SnSi4Ge5 (R3m)

The starting structure is that of SiGe (F-43m), with 1/5 of the Si replaced by Sn in one ordered arrangement.

Method
Structure relaxed by PBEsol in the program VASP. Relaxed separately: the machine-learned potential PET-OMat-S.

Computing times, on virtual CPUs of a shared server
Method | k-points | One run
PBEsol (VASP) | 9×9×2 | 3.3 min on 2 CPUs
TPSS (VASP) | 9×9×2 | 7.4 min on 2 CPUs
PET-OMat-S | n/a | under 1 s on 1 CPU
One run is the wall time to compute the 10-atom cell from scratch, at fixed geometry with those k-points, plus any analysis of its bands, orbitals and charges, which differs between methods.

The density of states is a broadened average over interpolated bands, and can be 20% or more from the value at the Fermi level itself.

Structure
data_SnSi4Ge5
_symmetry_space_group_name_H-M 'R3m'
_symmetry_Int_Tables_number 160
_cell_length_a 3.991
_cell_length_b 3.991
_cell_length_c 49.08
_cell_angle_alpha 90
_cell_angle_beta 90
_cell_angle_gamma 120
loop_
_atom_site_label
_atom_site_fract_x
_atom_site_fract_y
_atom_site_fract_z
Si1 0 0 0.999
Si2 0 0 0.3969
Si3 0 0 0.2031
Si4 0 0 0.6011
Ge1 0 0 0.3479
Ge2 0 0 0.7458
Ge3 0 0 0.1546
Ge4 0 0 0.5521
Ge5 0 0 0.95
Sn1 0 0 0.7995

Stability
At 0 K, PET-OMat-S finds no imaginary vibration in a supercell of 40 atoms. In PBEsol it is unstable against its elements.

Properties
Formation energy (eV/atom): PBEsol gives 0.055, PET-OMat-S gives 0.065
Volume per atom (Å³): PBEsol gives 22.57, PET-OMat-S gives 23.39
Bulk modulus (GPa): PET-OMat-S gives 64
Density of states at E_F (states/eV per atom): PBEsol gives 0.07

It has no band gap in PBEsol.